Relaxed structures: Cd4S3Se

Hydrostatic pressure was applied to Cd4S3Se. The atoms and the lattice relaxed at each pressure.

Cd4S3Se (P3m1), at 2 GPa, relaxed in PBE:
{"group": "P3m1", "cell": {"a": 4.19, "c": 13.666}, "sites": [["Cd", "1a", 0, 0, 0.2421], ["Cd", "1a", 0, 0, 0.7528], ["Cd", "1c", "2/3", "1/3", 0.5087], ["Cd", "1c", "2/3", "1/3", 0.9975], ["S", "1a", 0, 0, 0.9389], ["S", "1c", "2/3", "1/3", 0.1836], ["S", "1c", "2/3", "1/3", 0.6943], ["Se", "1a", 0, 0, 0.4361]]}

Cd4S3Se (P3m1), at 4 GPa, relaxed in PBE:
{"group": "P3m1", "cell": {"a": 4.145, "c": 13.531}, "sites": [["Cd", "1a", 0, 0, 0.242], ["Cd", "1a", 0, 0, 0.7529], ["Cd", "1c", "2/3", "1/3", 0.509], ["Cd", "1c", "2/3", "1/3", 0.9975], ["S", "1a", 0, 0, 0.939], ["S", "1c", "2/3", "1/3", 0.1836], ["S", "1c", "2/3", "1/3", 0.6944], ["Se", "1a", 0, 0, 0.4357]]}

Cd4S3Se (P3m1), at 8 GPa, relaxed in PBE:
{"group": "P3m1", "cell": {"a": 4.071, "c": 13.314}, "sites": [["Cd", "1a", 0, 0, 0.2418], ["Cd", "1a", 0, 0, 0.753], ["Cd", "1c", "2/3", "1/3", 0.5096], ["Cd", "1c", "2/3", "1/3", 0.9975], ["S", "1a", 0, 0, 0.939], ["S", "1c", "2/3", "1/3", 0.1834], ["S", "1c", "2/3", "1/3", 0.6946], ["Se", "1a", 0, 0, 0.435]]}
